Relaxed structures: Nb4V3C2N5

The amount of Ta in Nb4V3C2N5 was varied, by putting it in place of one Nb atom (site 3 of 4) in cells of 28 and 14 atoms. In each cell the atoms and the lattice relaxed.

Ta substituting for Nb (site 3 of 4) in Nb4V3C2N5 (Imm2), 12.5% Ta, spin-polarized, relaxed in PBEsol:
28
Lattice="3.0304 4.3019 0 3.031 -4.3024 0 -1.5152 -2.151 -10.5903" pbc="T T T"
V 1.515 0 -10.539
N 2.974 -4.301 -9.153
N 3.087 -0.001 -9.153
Nb 0 -2.151 -9.105
Nb 3.031 -2.151 -9.102
Nb 1.515 0 -7.575
Ta 1.516 -4.302 -7.546
C 1.515 -2.157 -7.525
C 4.547 -2.145 -7.525
V 0 -2.151 -6.207
V 3.031 -2.151 -6.21
N 3.016 -4.301 -6.033
N 3.046 -0.001 -6.033
N 1.512 -2.153 -4.566
N 1.519 2.153 -4.566
Nb 1.515 0 -4.486
Nb 4.546 0 -4.436
Nb 3.031 -2.151 -2.935
C 0.007 0 -2.919
C 3.024 -0.001 -2.919
Nb 3.031 2.151 -2.922
V 1.515 0 -1.588
V 4.546 0 -1.552
N 1.486 -2.145 -1.383
N 1.545 2.145 -1.383
V 3.031 -2.151 -0.16
N 3.031 -4.299 -0.076
N 3.031 -0.004 -0.076

Ta substituting for Nb (site 3 of 4) in Nb4V3C2N5 (Imm2), 25% Ta, spin-polarized, relaxed in PBEsol:
14
Lattice="-3.0267 0 0 0 4.3019 0 1.5134 -2.1509 -10.6046" pbc="T T T"
N 0 0 -9.145
Nb 0 2.151 -9.121
Ta -1.513 0 -7.557
C -1.513 2.151 -7.541
V 0 2.151 -6.223
N 0 0 -6.045
N -1.513 2.151 -4.574
Nb -1.513 0 -4.465
C 0 0 -2.92
Nb 0 2.151 -2.933
V -1.513 0 -1.575
N -1.513 2.151 -1.387
N 0 0 -0.08
V 0 2.151 -0.062
